Relaxed structures: SrLaAuSTe2

Films of SrLaAuSTe2 with (010) faces were cut to different thicknesses. Each has the bulk's composition, and bare surfaces. Indices refer to the conventional cell of the ordered crystal (Cmcm). The in-plane lattice was held at the bulk's, and all atoms relaxed.

The (010) surface of SrLaAuSTe2 (Cmcm), 7.2 Å film, relaxed in HSE06:
12
Lattice="10.8945 0 0 0 4.4045 0 0 0 19.402" pbc="T T F"
Sr 2.724 0 7.26
Te 5.82 0 7.322
Te 10.522 0 7.322
Au 8.171 0 8.497
S 2.724 2.202 8.998
La 0 2.202 9.701
La 5.447 2.202 9.701
S 8.171 2.202 10.404
Au 2.724 0 10.905
Te 0.373 0 12.08
Te 5.075 0 12.08
Sr 8.171 0 12.142

The (010) surface of SrLaAuSTe2 (Cmcm), 7.2 Å film, relaxed in PBEsol:
12
Lattice="10.7499 0 0 0 4.3283 0 0 0 19.402" pbc="T T F"
Sr 2.687 0 7.247
Te 5.801 0 7.339
Te 10.324 0 7.339
Au 8.062 0 8.754
S 2.687 2.164 9.012
La 0 2.164 9.701
La 5.375 2.164 9.701
S 8.062 2.164 10.39
Au 2.687 0 10.648
Te 0.426 0 12.063
Te 4.949 0 12.063
Sr 8.062 0 12.155

The (010) surface of SrLaAuSTe2 (Cmcm), 7.2 Å film, relaxed in r2SCAN:
12
Lattice="10.9176 0 0 0 4.4148 0 0 0 19.402" pbc="T T F"
Sr 2.729 0 7.249
Te 5.841 0 7.317
Te 10.536 0 7.317
Au 8.188 0 8.495
S 2.729 2.207 8.986
La 0 2.207 9.701
La 5.459 2.207 9.701
S 8.188 2.207 10.416
Au 2.729 0 10.907
Te 0.382 0 12.085
Te 5.077 0 12.085
Sr 8.188 0 12.153

The (010) surface of SrLaAuSTe2 (Cmcm), 14.4 Å film, relaxed in HSE06:
24
Lattice="10.8945 0 0 0 4.4045 0 0 0 26.5999" pbc="T T F"
Sr 2.724 0 7.004
Te 5.941 0 7.303
Te 10.4 0 7.303
S 2.724 2.202 8.72
Au 8.171 0 8.882
La 5.506 2.202 9.598
La 10.836 2.202 9.598
Au 2.724 0 10.249
S 8.171 2.202 10.608
Te 0.638 0 11.931
Te 4.809 0 11.931
Sr 8.171 0 12.85
Sr 2.724 2.202 13.749
Te 6.085 2.202 14.669
Te 10.256 2.202 14.669
S 2.724 0 15.992
Au 8.171 2.202 16.351
La 0.059 0 17.002
La 5.389 0 17.002
Au 2.724 2.202 17.718
S 8.171 0 17.88
Te 0.494 2.202 19.297
Te 4.953 2.202 19.297
Sr 8.171 2.202 19.596

The (010) surface of SrLaAuSTe2 (Cmcm), 14.4 Å film, relaxed in PBEsol:
24
Lattice="10.7499 0 0 0 4.3283 0 0 0 26.5999" pbc="T T F"
Sr 2.687 0 7.049
Te 5.901 0 7.381
Te 10.224 0 7.381
S 2.687 2.164 8.779
Au 8.062 0 9.09
La 5.42 2.164 9.654
La 10.705 2.164 9.654
Au 2.687 0 10.239
S 8.062 2.164 10.647
Te 0.657 0 11.991
Te 4.718 0 11.991
Sr 8.062 0 12.857
Sr 2.687 2.164 13.743
Te 6.032 2.164 14.609
Te 10.093 2.164 14.609
S 2.687 0 15.953
Au 8.062 2.164 16.361
La 0.045 0 16.946
La 5.33 0 16.946
Au 2.687 2.164 17.51
S 8.062 0 17.821
Te 0.526 2.164 19.219
Te 4.849 2.164 19.219
Sr 8.062 2.164 19.551

The (010) surface of SrLaAuSTe2 (Cmcm), 14.4 Å film, relaxed in r2SCAN:
24
Lattice="10.9176 0 0 0 4.4148 0 0 0 26.5999" pbc="T T F"
Sr 2.729 0 6.99
Te 5.966 0 7.284
Te 10.411 0 7.284
S 2.729 2.207 8.709
Au 8.188 0 8.877
La 5.523 2.207 9.586
La 10.853 2.207 9.586
Au 2.729 0 10.241
S 8.188 2.207 10.624
Te 0.642 0 11.921
Te 4.817 0 11.921
Sr 8.188 0 12.857
Sr 2.729 2.207 13.743
Te 6.101 2.207 14.679
Te 10.276 2.207 14.679
S 2.729 0 15.975
Au 8.188 2.207 16.359
La 0.065 0 17.014
La 5.394 0 17.014
Au 2.729 2.207 17.723
S 8.188 0 17.891
Te 0.507 2.207 19.316
Te 4.952 2.207 19.316
Sr 8.188 2.207 19.61

The (010) surface of SrLaAuSTe2 (Cmcm), 21.6 Å film, relaxed in HSE06:
36
Lattice="10.8945 0 0 0 4.4045 0 0 0 33.7978" pbc="T T F"
Sr 2.724 0 6.98
Te 5.939 0 7.248
Te 10.403 0 7.248
S 2.724 2.202 8.701
Au 8.171 0 8.824
La 5.513 2.202 9.545
La 10.828 2.202 9.545
Au 2.724 0 10.247
S 8.171 2.202 10.545
Te 0.604 0 11.885
Te 4.843 0 11.885
Sr 8.171 0 12.796
Sr 2.724 2.202 13.621
Te 6.194 2.202 14.674
Te 10.148 2.202 14.674
S 2.724 0 15.758
Au 8.171 2.202 16.598
La 0 0 16.899
La 5.447 0 16.899
Au 2.724 2.202 17.2
S 8.171 0 18.04
Te 0.747 2.202 19.124
Te 4.701 2.202 19.124
Sr 8.171 2.202 20.177
Sr 2.724 0 21.001
Te 6.051 0 21.913
Te 10.291 0 21.913
S 2.724 2.202 23.252
Au 8.171 0 23.55
La 0.066 2.202 24.252
La 5.381 2.202 24.252
Au 2.724 0 24.974
S 8.171 2.202 25.097
Te 0.491 0 26.55
Te 4.956 0 26.55
Sr 8.171 0 26.817

The (010) surface of SrLaAuSTe2 (Cmcm), 21.6 Å film, relaxed in PBEsol:
36
Lattice="10.7499 0 0 0 4.3283 0 0 0 33.7978" pbc="T T F"
Sr 2.687 0 7.08
Te 5.897 0 7.38
Te 10.228 0 7.38
S 2.687 2.164 8.814
Au 8.062 0 9.08
La 5.426 2.164 9.656
La 10.699 2.164 9.656
Au 2.687 0 10.288
S 8.062 2.164 10.64
Te 0.622 0 11.999
Te 4.753 0 11.999
Sr 8.062 0 12.846
Sr 2.687 2.164 13.672
Te 6.124 2.164 14.671
Te 10.001 2.164 14.671
S 2.687 0 15.78
Au 8.062 2.164 16.626
La 0 0 16.899
La 5.375 0 16.899
Au 2.687 2.164 17.171
S 8.062 0 18.018
Te 0.749 2.164 19.127
Te 4.626 2.164 19.127
Sr 8.062 2.164 20.125
Sr 2.687 0 20.951
Te 5.997 0 21.799
Te 10.128 0 21.799
S 2.687 2.164 23.157
Au 8.062 0 23.51
La 0.051 2.164 24.142
La 5.324 2.164 24.142
Au 2.687 0 24.718
S 8.062 2.164 24.983
Te 0.522 0 26.418
Te 4.853 0 26.418
Sr 8.062 0 26.718

The (010) surface of SrLaAuSTe2 (Cmcm), 21.6 Å film, relaxed in r2SCAN:
36
Lattice="10.9176 0 0 0 4.4148 0 0 0 33.7978" pbc="T T F"
Sr 2.729 0 6.956
Te 5.962 0 7.219
Te 10.414 0 7.219
S 2.729 2.207 8.678
Au 8.188 0 8.806
La 5.529 2.207 9.523
La 10.847 2.207 9.523
Au 2.729 0 10.229
S 8.188 2.207 10.549
Te 0.609 0 11.866
Te 4.85 0 11.866
Sr 8.188 0 12.785
Sr 2.729 2.207 13.61
Te 6.212 2.207 14.67
Te 10.165 2.207 14.67
S 2.729 0 15.747
Au 8.188 2.207 16.602
La 0 0 16.899
La 5.459 0 16.899
Au 2.729 2.207 17.195
S 8.188 0 18.051
Te 0.753 2.207 19.128
Te 4.706 2.207 19.128
Sr 8.188 2.207 20.188
Sr 2.729 0 21.013
Te 6.068 0 21.932
Te 10.308 0 21.932
S 2.729 2.207 23.249
Au 8.188 0 23.569
La 0.071 2.207 24.274
La 5.388 2.207 24.274
Au 2.729 0 24.991
S 8.188 2.207 25.12
Te 0.503 0 26.579
Te 4.956 0 26.579
Sr 8.188 0 26.842
